Relaxed structures from a DFT study of Ag on Zr's site in ZrO2 (P42/nmc)

They can include metastable forms and reference structures, such as a clean host or a free molecule. Learned potentials proposed many of the starting structures, and made any amorphous part.

A periodic cell (AgO96Zr47, charge -2, atomic moments summing to 0.9 μB), relaxed in r2SCAN:
144
Lattice="0 -7.2017 10.4544 7.2017 -10.8025 0 7.2017 10.8025 0" pbc="T T T"
O 0.905 0.886 0.21
O 4.487 0.883 0.211
O 4.501 -6.298 0.281
O 8.087 -6.331 0.301
O 4.523 -2.711 0.268
O 8.118 -2.714 0.302
O 11.674 -2.715 0.303
O 8.118 0.898 0.292
O 11.675 0.898 0.292
O 4.505 4.473 0.301
O 8.091 4.506 0.281
O 8.07 8.093 0.268
Zr 8.076 -8.156 1.321
Zr 4.495 -4.496 1.327
Zr 8.11 -4.527 1.326
Zr 11.684 -4.527 1.327
Zr 0.876 -0.889 1.305
Zr 4.509 -0.893 1.305
Zr 8.114 -0.907 1.325
Zr 11.678 -0.905 1.325
Zr 4.512 2.645 1.322
Zr 8.105 2.709 1.317
Zr 11.689 2.709 1.317
Zr 8.098 6.309 1.328
O 2.693 -1.114 2.238
O 6.279 -8.022 2.332
O 2.695 -4.504 2.327
O 6.307 -4.537 2.336
O 6.322 -1.028 2.321
O 13.469 -1.026 2.321
O 9.897 2.674 2.339
O 6.311 2.777 2.331
O 6.284 6.263 2.338
O 9.895 -8.103 2.368
O 9.897 -4.511 2.351
O 9.896 -0.916 2.38
O 7.934 -9.953 2.744
O 4.652 0.851 2.744
O 4.47 -6.278 2.89
O 8.11 -6.308 2.926
O 0.877 -2.761 2.914
O 4.511 -2.758 2.913
O 8.117 -2.753 2.916
O 11.676 -2.756 2.917
O 8.085 0.884 2.891
O 11.707 0.882 2.891
O 4.48 4.491 2.927
O 8.12 4.522 2.889
Ag 2.692 0.965 3.798
Zr 6.301 -9.882 3.939
Zr 6.283 -6.271 3.92
Zr 2.694 -6.236 3.942
Zr 6.307 -2.68 3.911
Zr 13.487 -2.681 3.912
Zr 2.695 -2.588 3.924
Zr 6.288 0.922 3.936
Zr 9.895 0.904 3.945
Zr 6.309 4.531 3.922
Zr 9.895 -6.355 3.957
Zr 9.897 -2.74 3.96
O 6.211 -11.703 4.943
O 6.147 -8.072 4.919
O 6.373 -0.9 4.943
O 6.444 2.729 4.918
O 9.893 2.733 4.926
O 9.896 -4.564 4.992
O 6.237 -4.461 4.961
O 13.549 -4.459 4.963
O 2.69 -4.428 4.951
O 9.898 -0.923 4.957
O 2.693 -0.797 4.987
O 9.896 -7.951 5.19
O 4.419 -9.899 5.525
O 7.952 -6.29 5.528
O 11.845 -6.29 5.529
O 4.443 -6.247 5.505
O 8.127 -2.722 5.527
O 11.662 -2.722 5.528
O 0.912 -2.623 5.518
O 4.471 -2.624 5.516
O 8.173 0.902 5.525
O 8.139 4.556 5.505
O 7.865 -9.846 5.574
O 4.721 0.958 5.573
Zr 8.111 -11.625 6.537
Zr 4.497 -8.068 6.507
Zr 0.901 -4.443 6.518
Zr 4.489 -4.443 6.518
Zr 8.094 -0.895 6.533
Zr 11.696 -0.895 6.532
Zr 4.48 -0.821 6.534
Zr 8.092 2.734 6.505
Zr 8.139 -8.082 6.569
Zr 11.653 -8.082 6.569
Zr 8.091 -4.505 6.559
Zr 11.702 -4.504 6.559
O 2.693 -8.089 7.547
O 6.294 -11.7 7.568
O 9.896 -11.674 7.588
O 6.285 -8.075 7.567
O 2.695 -4.48 7.572
O 6.286 -4.488 7.573
O 9.896 -4.489 7.585
O 13.505 -4.486 7.574
O 6.296 -0.896 7.57
O 9.895 -0.912 7.577
O 6.304 2.728 7.567
O 9.896 -8.118 7.694
O 8.101 -13.504 8.139
O 4.495 -9.905 8.118
O 0.895 -6.286 8.088
O 4.494 -6.287 8.087
O 8.108 -6.287 8.134
O 11.683 -6.285 8.135
O 4.489 -2.702 8.137
O 8.088 -2.703 8.135
O 11.703 -2.701 8.136
O 8.094 0.898 8.117
O 8.1 -9.897 8.153
O 4.491 0.904 8.153
Zr 2.693 -9.904 9.14
Zr 2.694 -6.309 9.119
Zr 6.277 -6.316 9.129
Zr 13.514 -6.315 9.128
Zr 6.303 -13.511 9.163
Zr 6.281 -9.912 9.155
Zr 9.896 -9.908 9.198
Zr 9.895 -6.306 9.197
Zr 2.695 -2.727 9.167
Zr 6.285 -2.71 9.165
Zr 9.895 -2.689 9.15
Zr 6.308 0.89 9.156
O 2.696 -8.106 10.139
O 6.29 -15.325 10.183
O 6.316 -11.708 10.179
O 9.894 -11.734 10.201
O 6.317 -8.1 10.176
O 9.896 -8.106 10.242
O 13.479 -8.099 10.177
O 2.696 -4.519 10.198
O 6.302 -4.522 10.182
O 9.895 -4.486 10.191
O 6.275 -0.905 10.181
O 9.897 -0.892 10.185

A periodic cell (AgO96Zr47, atomic moments summing to 0.9 μB), relaxed in r2SCAN:
144
Lattice="0 -7.2017 10.4544 7.2017 -10.8025 0 7.2017 10.8025 0" pbc="T T T"
O 4.52 4.504 0.25
O 4.51 -6.308 0.277
O 8.113 -6.3 0.26
O 4.511 -2.705 0.252
O 8.107 -2.701 0.288
O 11.724 -2.693 0.271
O 0.903 0.9 0.325
O 4.518 0.9 0.265
O 8.114 0.898 0.272
O 11.715 0.901 0.276
O 8.104 4.497 0.272
O 8.11 8.098 0.256
Zr 8.17 -8.088 1.325
Zr 4.533 -4.495 1.298
Zr 8.109 -4.507 1.302
Zr 11.734 -4.507 1.29
Zr 0.967 -0.917 1.319
Zr 4.492 -0.901 1.308
Zr 8.117 -0.901 1.307
Zr 11.754 -0.894 1.32
Zr 4.491 2.701 1.306
Zr 8.116 2.698 1.307
Zr 11.754 2.691 1.324
Zr 8.11 6.305 1.3
O 9.935 -7.826 2.259
O 2.721 -4.539 2.328
O 6.321 -4.497 2.34
O 9.923 -4.459 2.326
O 2.732 -1.174 2.255
O 6.298 -0.874 2.349
O 9.926 -0.875 2.332
O 6.296 2.676 2.346
O 9.924 2.68 2.332
O 6.318 6.295 2.334
O 6.369 -8.175 2.358
O 13.572 -0.823 2.356
O 4.449 0.899 2.848
O 4.538 -6.346 2.881
O 8.085 -6.24 2.887
O 0.882 -2.765 2.882
O 4.552 -2.767 2.881
O 8.112 -2.662 2.894
O 11.74 -2.651 2.881
O 8.103 0.904 2.884
O 11.739 0.904 2.897
O 8.111 4.464 2.889
O 4.549 4.57 2.888
O 8.294 -9.895 2.981
Zr 6.384 -9.9 3.932
Zr 2.727 -6.328 3.904
Zr 6.322 -6.282 3.942
Zr 9.921 -6.247 3.857
Zr 2.722 -2.753 3.852
Zr 6.319 -2.683 3.927
Zr 9.928 -2.674 3.905
Zr 13.526 -2.715 3.939
Zr 6.284 0.901 3.873
Zr 9.933 0.901 3.893
Zr 6.317 4.488 3.928
Ag 2.708 0.903 4.269
O 9.842 -7.99 4.945
O 2.682 -4.549 4.944
O 9.881 -4.451 4.949
O 2.6 -1.004 4.932
O 6.32 -11.716 4.967
O 6.311 -8.085 4.968
O 6.283 -4.48 4.959
O 13.49 -4.516 4.96
O 6.211 -0.864 4.966
O 9.901 -0.886 4.957
O 6.204 2.666 4.965
O 9.912 2.687 4.952
O 4.529 -9.904 5.49
O 4.505 -6.307 5.493
O 8.071 -6.257 5.514
O 11.678 -6.272 5.505
O 0.871 -2.745 5.512
O 4.464 -2.717 5.49
O 8.06 -2.662 5.501
O 11.708 -2.69 5.497
O 4.32 0.898 5.513
O 8.078 0.904 5.485
O 8.06 4.463 5.505
O 8.011 -9.895 5.588
Zr 8.087 -11.754 6.544
Zr 4.516 -8.112 6.524
Zr 0.899 -4.536 6.535
Zr 4.504 -4.516 6.525
Zr 8.108 -4.46 6.538
Zr 11.705 -4.476 6.538
Zr 8.118 -0.874 6.538
Zr 11.717 -0.887 6.531
Zr 8.109 2.676 6.542
Zr 8.088 -8.045 6.551
Zr 11.708 -8.037 6.554
Zr 4.513 -0.961 6.558
O 6.293 -11.712 7.587
O 9.899 -11.712 7.554
O 2.708 -8.096 7.552
O 6.297 -8.087 7.586
O 9.9 -8.097 7.562
O 2.704 -4.495 7.555
O 6.303 -4.481 7.569
O 9.907 -4.509 7.57
O 13.502 -4.507 7.577
O 6.311 -0.909 7.567
O 9.911 -0.885 7.563
O 6.309 2.705 7.573
O 8.101 -13.499 8.112
O 4.511 -9.893 8.1
O 8.107 -9.901 8.148
O 0.906 -6.296 8.136
O 4.51 -6.287 8.104
O 8.105 -6.305 8.118
O 11.708 -6.327 8.117
O 4.507 -2.677 8.098
O 8.121 -2.702 8.116
O 11.703 -2.709 8.114
O 4.519 0.895 8.098
O 8.108 0.904 8.103
Zr 2.717 -9.908 9.145
Zr 9.915 -9.898 9.139
Zr 2.719 -6.3 9.132
Zr 2.702 -2.697 9.143
Zr 6.315 -2.71 9.148
Zr 6.302 -13.508 9.154
Zr 6.311 -9.9 9.156
Zr 6.305 -6.305 9.157
Zr 9.903 -6.304 9.159
Zr 13.508 -6.299 9.172
Zr 9.915 -2.71 9.16
Zr 6.306 0.906 9.154
O 6.294 -15.301 10.192
O 6.308 -11.706 10.192
O 9.916 -11.701 10.166
O 2.709 -8.091 10.156
O 6.322 -8.102 10.19
O 9.91 -8.104 10.179
O 13.502 -8.104 10.188
O 2.711 -4.511 10.159
O 6.323 -4.503 10.181
O 9.905 -4.505 10.185
O 6.313 -0.901 10.179
O 9.909 -0.902 10.172

A periodic cell (AgO40Zr19, charge +1), relaxed in HSE06:
60
Lattice="3.6008 7.2017 -5.2272 3.6008 7.2017 5.2272 7.2017 -3.6008 -5.2272" pbc="T T T"
O 9.935 2.816 -8.101
O 8.07 4.496 -7.566
Zr 9.925 4.484 -6.559
Zr 6.299 4.502 -6.488
O 6.207 2.683 -5.482
O 9.999 2.719 -5.481
O 6.299 6.325 -5.538
O 13.484 9.935 -5.5
O 9.997 6.234 -5.443
O 8.094 0.929 -4.983
O 4.473 4.547 -4.98
O 8.111 4.473 -4.984
O 8.133 8.063 -4.874
O 11.731 8.112 -4.938
Zr 8.159 -0.843 -3.897
Zr 8.103 2.701 -3.897
Zr 4.486 2.803 -3.913
Zr 8.048 6.245 -3.897
Zr 4.528 6.321 -3.916
Zr 11.661 6.373 -3.862
Zr 8.075 9.883 -3.919
Zr 11.702 9.902 -3.917
O 6.289 5.967 -3.005
O 6.316 10.238 -3.005
O 2.686 2.629 -2.921
O 9.916 2.621 -2.905
O 6.291 2.783 -2.906
O 9.869 9.784 -2.875
O 6.358 -1.055 -2.843
O 9.847 6.457 -2.843
O 4.422 4.423 -2.359
O 8.184 11.781 -2.361
O 4.573 0.859 -2.31
O 8.022 0.951 -2.343
O 8.184 4.453 -2.344
O 11.736 8.107 -2.339
O 4.735 8.097 -2.194
O 7.869 8.106 -2.194
Zr 2.705 0.902 -1.379
Zr 6.303 4.435 -1.408
Zr 6.303 11.769 -1.408
Zr 2.706 4.501 -1.261
Zr 9.88 8.121 -1.332
Zr 6.309 0.859 -1.218
Zr 9.897 4.542 -1.218
Ag 6.302 8.103 -0.89
O 2.704 2.678 -0.311
O 6.324 2.668 -0.274
O 6.283 6.211 -0.347
O 6.323 9.995 -0.346
O 9.81 6.369 -0.214
O 4.53 4.457 0.247
O 8.075 4.491 0.289
O 4.722 8.104 0.344
O 7.883 8.1 0.343
O 0.869 0.938 0.354
Zr 4.518 6.199 1.313
Zr 8.145 6.231 1.364
O 6.317 6.375 2.307
O 4.435 8.146 2.92

A periodic cell (AgO40Zr19, net moment 1 μB), relaxed in HSE06:
60
Lattice="3.6008 7.2017 -5.2272 3.6008 7.2017 5.2272 7.2017 -3.6008 -5.2272" pbc="T T T"
O 9.946 2.796 -8.084
O 8.116 4.528 -7.541
Zr 6.346 4.485 -6.49
Zr 10.001 4.494 -6.503
O 6.282 6.32 -5.55
O 6.207 2.669 -5.496
O 9.896 2.688 -5.483
O 9.891 6.297 -5.465
O 13.456 9.917 -5.482
O 4.469 4.527 -4.962
O 8.091 0.906 -4.937
O 8.078 4.475 -4.947
O 8.087 8.089 -4.937
O 11.659 8.125 -4.904
Zr 8.198 -0.868 -3.873
Zr 8.142 2.697 -3.889
Zr 4.501 2.767 -3.913
Zr 4.539 6.306 -3.896
Zr 8.086 6.278 -3.912
Zr 11.676 6.341 -3.882
Zr 8.119 9.879 -3.919
Zr 11.742 9.92 -3.903
O 6.316 5.992 -3.012
O 6.361 10.207 -2.978
O 2.694 2.614 -2.922
O 9.93 2.642 -2.881
O 6.306 2.767 -2.911
O 9.914 9.856 -2.874
O 6.386 -1.007 -2.834
O 9.879 6.379 -2.844
O 4.591 0.883 -2.349
O 8.07 0.954 -2.312
O 4.435 4.414 -2.346
O 8.184 4.447 -2.316
O 8.037 8.102 -2.345
O 11.734 8.098 -2.316
O 8.207 11.805 -2.332
O 4.717 8.104 -2.185
Zr 2.755 0.891 -1.373
Zr 6.318 4.46 -1.402
Zr 6.355 11.752 -1.381
Zr 9.897 8.104 -1.332
Zr 6.334 0.895 -1.238
Zr 2.705 4.487 -1.244
Zr 9.924 4.527 -1.223
Ag 6.299 8.1 -0.893
O 6.128 6.213 -0.369
O 2.649 2.661 -0.301
O 6.284 2.698 -0.274
O 6.245 9.996 -0.31
O 9.817 6.356 -0.223
O 4.452 4.46 0.278
O 8.06 4.514 0.305
O 7.918 8.083 0.294
O 0.82 0.918 0.4
O 4.383 8.11 0.401
Zr 4.527 6.238 1.311
Zr 8.2 6.25 1.384
O 6.346 6.398 2.274
O 4.481 8.116 2.988

A periodic cell (AgO40Zr19, charge -1), relaxed in HSE06:
60
Lattice="3.6008 7.2017 -5.2272 3.6008 7.2017 5.2272 7.2017 -3.6008 -5.2272" pbc="T T T"
O 9.947 2.793 -8.081
O 8.144 4.58 -7.529
Zr 6.369 4.482 -6.5
Zr 9.999 4.504 -6.465
O 6.279 6.323 -5.553
O 6.219 2.658 -5.524
O 9.843 2.669 -5.5
O 9.847 6.345 -5.481
O 13.459 9.895 -5.478
O 8.056 8.112 -5.055
O 4.486 4.512 -4.954
O 8.105 0.895 -4.915
O 8.078 4.489 -4.931
O 11.615 8.135 -4.896
Zr 8.219 -0.869 -3.866
Zr 4.499 2.74 -3.933
Zr 8.145 2.706 -3.9
Zr 4.543 6.293 -3.889
Zr 11.681 6.324 -3.896
Zr 8.12 6.351 -3.926
Zr 8.159 9.843 -3.927
Zr 11.765 9.927 -3.905
O 6.337 6.023 -3.01
O 6.394 10.175 -2.969
O 2.693 2.6 -2.924
O 9.917 2.641 -2.879
O 6.298 2.746 -2.93
O 9.957 9.99 -2.891
O 6.402 -0.975 -2.844
O 9.912 6.249 -2.841
O 8.224 8.104 -2.542
O 4.599 0.888 -2.416
O 8.093 0.942 -2.304
O 4.428 4.421 -2.346
O 8.158 4.41 -2.288
O 11.715 8.097 -2.326
O 8.205 11.835 -2.307
O 4.7 8.114 -2.133
Zr 2.784 0.875 -1.391
Zr 6.299 4.482 -1.397
Zr 9.859 8.088 -1.385
Zr 6.368 11.739 -1.371
Zr 6.336 0.918 -1.278
Zr 2.686 4.472 -1.231
Zr 9.923 4.518 -1.24
Ag 6.304 8.096 -0.915
O 6.075 6.209 -0.355
O 2.609 2.643 -0.31
O 6.266 2.712 -0.29
O 6.208 10.003 -0.28
O 9.813 6.354 -0.248
O 7.941 8.08 0.224
O 4.406 4.454 0.293
O 8.078 4.519 0.309
O 0.789 0.908 0.446
O 4.185 8.105 0.483
Zr 4.521 6.247 1.322
Zr 8.224 6.26 1.373
O 6.364 6.401 2.255
O 4.507 8.05 3.03

A periodic cell (AgO40Zr19, charge -2, net moment 1 μB), relaxed in HSE06:
60
Lattice="3.6008 7.2017 -5.2272 3.6008 7.2017 5.2272 7.2017 -3.6008 -5.2272" pbc="T T T"
O 9.864 2.538 -8.162
O 8.161 4.512 -7.571
Zr 6.342 4.506 -6.547
Zr 9.918 4.536 -6.487
O 6.441 2.709 -5.571
O 6.373 6.316 -5.562
O 9.865 2.691 -5.545
O 9.816 6.36 -5.549
O 13.509 9.881 -5.509
O 8.082 8.147 -4.978
O 8.138 0.868 -4.89
O 4.611 4.5 -4.938
O 8.129 4.51 -4.927
O 11.556 8.143 -4.909
Zr 8.123 6.344 -3.95
Zr 8.094 -0.955 -3.904
Zr 4.441 2.715 -3.891
Zr 8.097 2.71 -3.92
Zr 4.49 6.295 -3.901
Zr 11.726 6.335 -3.908
Zr 8.123 9.92 -3.911
Zr 11.699 9.945 -3.935
O 6.31 6.065 -3.011
O 6.304 -0.799 -2.916
O 6.29 2.648 -2.933
O 9.929 2.717 -2.925
O 9.905 6.154 -2.917
O 9.93 9.999 -2.927
O 2.678 2.679 -2.796
O 6.3 9.911 -2.849
O 4.335 8.039 -2.46
O 8.264 8.065 -2.465
O 4.466 0.907 -2.336
O 8.134 0.932 -2.277
O 4.474 4.443 -2.297
O 8.105 4.393 -2.294
O 11.659 8.026 -2.3
O 8.105 11.675 -2.298
Ag 6.304 8.156 -1.469
Zr 9.922 4.471 -1.365
Zr 2.712 0.926 -1.275
Zr 6.3 0.964 -1.332
Zr 2.662 4.495 -1.287
Zr 6.298 4.597 -1.319
Zr 9.875 8.083 -1.271
Zr 6.33 11.66 -1.274
O 6.245 2.762 -0.31
O 9.953 6.253 -0.297
O 6.307 6.375 -0.288
O 2.708 2.705 -0.22
O 6.282 10.058 -0.062
O 0.943 0.869 0.251
O 4.492 4.541 0.305
O 8.095 4.529 0.277
O 8.318 8.144 0.343
O 4.29 8.152 0.343
Zr 4.519 6.369 1.281
Zr 8.103 6.354 1.285
O 6.317 6.252 2.293
O 4.546 8.043 2.902

A periodic cell (AgO40Zr19, charge -3), relaxed in HSE06:
60
Lattice="3.6008 7.2017 -5.2272 3.6008 7.2017 5.2272 7.2017 -3.6008 -5.2272" pbc="T T T"
O 9.874 2.505 -8.168
O 8.184 4.557 -7.546
Zr 6.372 4.506 -6.498
Zr 9.958 4.534 -6.506
O 6.428 2.682 -5.584
O 9.778 2.716 -5.584
O 9.827 6.345 -5.557
O 6.366 6.333 -5.504
O 13.56 9.819 -5.527
O 8.084 8.155 -5.013
O 8.143 0.872 -4.894
O 4.678 4.478 -4.917
O 8.064 4.525 -4.894
O 11.509 8.127 -4.903
Zr 8.11 -0.978 -3.948
Zr 4.431 2.691 -3.899
Zr 8.104 2.698 -3.922
Zr 4.495 6.288 -3.919
Zr 11.695 6.305 -3.924
Zr 8.098 6.374 -3.948
Zr 8.109 9.909 -3.921
Zr 11.703 9.899 -3.923
O 6.304 6.099 -2.962
O 6.303 10.104 -2.961
O 6.326 -0.722 -2.93
O 6.277 2.662 -2.949
O 9.931 2.741 -2.95
O 9.882 6.125 -2.928
O 9.932 10.099 -2.941
O 2.648 2.681 -2.833
O 4.298 8.08 -2.542
O 8.31 8.124 -2.541
O 4.469 0.962 -2.342
O 8.121 1.031 -2.258
O 4.456 4.426 -2.29
O 8.088 4.375 -2.26
O 11.624 8.047 -2.318
O 8.151 11.779 -2.289
Zr 2.704 0.898 -1.308
Zr 6.296 0.965 -1.346
Zr 9.913 4.431 -1.346
Zr 2.636 4.492 -1.27
Zr 6.266 4.552 -1.34
Ag 6.304 8.098 -1.309
Zr 9.852 8.063 -1.277
Zr 6.34 11.645 -1.338
O 2.64 2.664 -0.277
O 6.252 2.78 -0.298
O 9.985 6.252 -0.329
O 6.327 6.093 -0.076
O 6.282 10.103 -0.076
O 0.923 0.841 0.214
O 4.327 4.52 0.311
O 8.302 4.471 0.324
O 4.301 8.099 0.343
O 8.306 8.099 0.344
Zr 4.576 6.305 1.327
Zr 8.114 6.292 1.304
O 6.357 6.321 2.395
O 4.539 8.043 2.884

A periodic cell (AgO40Zr19, charge -1, net moment 2 μB), relaxed in HSE06:
60
Lattice="3.6008 7.2017 -5.2272 3.6008 7.2017 5.2272 7.2017 -3.6008 -5.2272" pbc="T T T"
O 9.927 2.723 -8.112
O 8.118 4.502 -7.544
Zr 9.981 4.506 -6.562
Zr 6.344 4.508 -6.479
O 6.292 2.678 -5.516
O 9.883 2.724 -5.516
O 6.312 6.339 -5.513
O 9.893 6.281 -5.519
O 13.5 9.872 -5.498
O 8.12 0.899 -4.919
O 4.575 4.52 -4.937
O 8.051 4.496 -4.927
O 8.11 8.1 -4.94
O 11.576 8.131 -4.894
Zr 8.149 -0.904 -3.903
Zr 4.48 2.745 -3.906
Zr 8.114 2.7 -3.907
Zr 4.536 6.315 -3.906
Zr 8.075 6.297 -3.909
Zr 11.704 6.335 -3.904
Zr 8.095 9.89 -3.909
Zr 11.716 9.901 -3.886
O 6.302 6.051 -2.96
O 6.316 10.153 -2.958
O 6.331 -0.943 -2.896
O 2.685 2.658 -2.873
O 6.297 2.728 -2.912
O 9.927 2.678 -2.909
O 9.883 6.343 -2.897
O 9.895 9.877 -2.885
O 4.591 8.099 -2.354
O 8.027 8.106 -2.357
O 4.533 0.907 -2.327
O 8.073 0.958 -2.29
O 4.451 4.435 -2.311
O 8.152 4.448 -2.305
O 11.704 8.098 -2.303
O 8.176 11.768 -2.317
Zr 6.308 4.485 -1.367
Zr 6.341 11.72 -1.37
Zr 2.715 0.899 -1.35
Zr 6.305 0.917 -1.26
Zr 9.919 4.481 -1.266
Zr 9.844 8.098 -1.336
Zr 2.685 4.494 -1.249
Ag 6.306 8.105 -1.021
O 2.667 2.66 -0.282
O 6.249 2.731 -0.277
O 9.871 6.316 -0.29
O 6.296 6.143 -0.194
O 6.277 10.075 -0.186
O 0.859 0.899 0.295
O 4.393 4.49 0.302
O 8.162 4.47 0.308
O 4.484 8.104 0.306
O 8.096 8.105 0.308
Zr 4.544 6.264 1.32
Zr 8.119 6.269 1.31
O 6.337 6.348 2.348
O 4.487 8.102 2.906

A periodic cell (AgO40Zr19, charge -1), relaxed in DD-RSH-CAM:
60
Lattice="3.6008 7.2017 -5.2272 3.6008 7.2017 5.2272 7.2017 -3.6008 -5.2272" pbc="T T T"
O 9.947 2.791 -8.09
O 8.149 4.587 -7.515
Zr 6.372 4.48 -6.502
Zr 10.007 4.506 -6.46
O 6.278 6.321 -5.566
O 6.214 2.655 -5.539
O 9.839 2.67 -5.508
O 9.846 6.345 -5.486
O 13.455 9.894 -5.49
O 8.054 8.112 -5.051
O 8.111 0.895 -4.9
O 4.482 4.512 -4.944
O 8.075 4.487 -4.919
O 11.598 8.134 -4.88
Zr 8.225 -0.866 -3.861
Zr 4.497 2.739 -3.935
Zr 8.15 2.705 -3.894
Zr 4.54 6.289 -3.892
Zr 11.676 6.324 -3.892
Zr 8.122 6.354 -3.93
Zr 8.169 9.843 -3.933
Zr 11.772 9.928 -3.908
O 6.337 6.015 -3.026
O 6.404 10.184 -2.985
O 6.408 -0.969 -2.852
O 2.692 2.589 -2.94
O 9.92 2.632 -2.89
O 6.299 2.749 -2.947
O 9.966 9.997 -2.906
O 9.911 6.246 -2.849
O 8.243 8.109 -2.552
O 4.605 0.886 -2.406
O 8.098 0.944 -2.29
O 4.425 4.416 -2.338
O 8.16 4.404 -2.277
O 11.716 8.093 -2.313
O 8.212 11.838 -2.302
O 4.693 8.116 -2.11
Zr 2.783 0.874 -1.399
Zr 6.298 4.481 -1.408
Zr 9.859 8.084 -1.389
Zr 6.377 11.74 -1.38
Zr 6.341 0.919 -1.277
Zr 2.685 4.472 -1.225
Zr 9.919 4.519 -1.232
Ag 6.291 8.098 -0.892
O 6.067 6.207 -0.372
O 2.603 2.642 -0.323
O 6.256 2.715 -0.308
O 9.808 6.357 -0.256
O 6.203 10.006 -0.296
O 7.932 8.08 0.242
O 4.396 4.457 0.302
O 8.083 4.518 0.325
O 0.788 0.909 0.464
O 4.181 8.104 0.501
Zr 4.524 6.245 1.327
Zr 8.231 6.26 1.376
O 6.367 6.406 2.242
O 4.501 8.047 3.051

A periodic cell (AgO40Zr19, charge -2, net moment 1 μB), relaxed in DD-RSH-CAM:
60
Lattice="3.6008 7.2017 -5.2272 3.6008 7.2017 5.2272 7.2017 -3.6008 -5.2272" pbc="T T T"
O 9.859 2.519 -8.179
O 8.162 4.508 -7.556
Zr 6.342 4.507 -6.548
Zr 9.914 4.541 -6.48
O 6.444 2.713 -5.58
O 9.864 2.694 -5.559
O 6.38 6.317 -5.575
O 9.813 6.365 -5.558
O 13.512 9.884 -5.522
O 8.076 8.152 -4.964
O 8.142 0.871 -4.878
O 4.615 4.502 -4.921
O 8.129 4.51 -4.914
O 11.548 8.146 -4.894
Zr 8.127 6.347 -3.956
Zr 8.094 -0.95 -3.907
Zr 4.441 2.718 -3.888
Zr 8.098 2.708 -3.92
Zr 4.485 6.296 -3.903
Zr 11.728 6.338 -3.91
Zr 8.121 9.926 -3.912
Zr 11.695 9.949 -3.941
O 6.31 6.07 -3.014
O 6.306 -0.795 -2.931
O 6.291 2.646 -2.946
O 9.929 2.723 -2.939
O 9.908 6.141 -2.933
O 6.3 9.905 -2.851
O 9.928 10.007 -2.94
O 2.677 2.676 -2.804
O 4.321 8.037 -2.454
O 8.277 8.059 -2.457
O 4.467 0.91 -2.327
O 8.134 0.934 -2.263
O 4.474 4.443 -2.285
O 8.102 4.391 -2.284
O 11.657 8.016 -2.286
O 8.106 11.669 -2.28
Ag 6.304 8.137 -1.479
Zr 9.92 4.47 -1.369
Zr 2.715 0.928 -1.272
Zr 6.3 0.966 -1.334
Zr 2.661 4.495 -1.285
Zr 6.296 4.589 -1.318
Zr 9.878 8.084 -1.261
Zr 6.33 11.666 -1.272
O 6.244 2.76 -0.324
O 9.953 6.25 -0.313
O 6.305 6.364 -0.299
O 2.704 2.707 -0.23
O 6.283 10.073 -0.066
O 0.953 0.871 0.265
O 4.487 4.543 0.321
O 8.099 4.533 0.289
O 8.314 8.145 0.345
O 4.293 8.153 0.346
Zr 4.517 6.366 1.281
Zr 8.108 6.354 1.286
O 6.318 6.253 2.278
O 4.548 8.035 2.912

A periodic cell (AgO40Zr19, charge -3), relaxed in DD-RSH-CAM:
60
Lattice="3.6008 7.2017 -5.2272 3.6008 7.2017 5.2272 7.2017 -3.6008 -5.2272" pbc="T T T"
O 9.871 2.485 -8.184
O 8.192 4.565 -7.529
Zr 6.375 4.505 -6.494
Zr 9.96 4.536 -6.495
O 6.436 2.68 -5.595
O 9.772 2.717 -5.594
O 9.824 6.349 -5.567
O 6.375 6.332 -5.513
O 13.568 9.811 -5.544
O 8.076 8.16 -5.007
O 8.14 0.869 -4.88
O 4.694 4.478 -4.901
O 8.069 4.528 -4.88
O 11.489 8.13 -4.886
Zr 8.109 -0.986 -3.951
Zr 4.422 2.691 -3.898
Zr 8.103 2.698 -3.921
Zr 4.491 6.287 -3.921
Zr 11.694 6.307 -3.923
Zr 8.099 6.381 -3.949
Zr 8.113 9.911 -3.921
Zr 11.704 9.899 -3.924
O 6.272 2.666 -2.963
O 9.934 2.737 -2.964
O 6.304 6.11 -2.965
O 6.303 10.092 -2.965
O 9.937 10.119 -2.957
O 6.326 -0.706 -2.946
O 9.883 6.11 -2.945
O 2.644 2.673 -2.837
O 4.284 8.075 -2.54
O 8.324 8.128 -2.539
O 4.471 0.971 -2.332
O 4.452 4.422 -2.281
O 11.616 8.039 -2.301
O 8.155 11.781 -2.279
O 8.123 1.038 -2.248
O 8.086 4.368 -2.25
Zr 9.911 4.427 -1.35
Zr 6.266 4.552 -1.352
Zr 6.341 11.644 -1.35
Zr 2.703 0.898 -1.308
Zr 6.298 0.97 -1.349
Zr 2.631 4.493 -1.268
Ag 6.304 8.098 -1.309
Zr 9.849 8.061 -1.265
O 2.632 2.666 -0.286
O 6.243 2.787 -0.314
O 9.987 6.248 -0.338
O 6.331 6.078 -0.079
O 6.277 10.118 -0.079
O 0.93 0.837 0.219
O 4.311 4.521 0.327
O 8.323 4.467 0.34
O 4.313 8.099 0.346
O 8.294 8.098 0.347
Zr 4.585 6.305 1.332
Zr 8.115 6.289 1.304
O 6.363 6.33 2.39
O 4.537 8.035 2.894
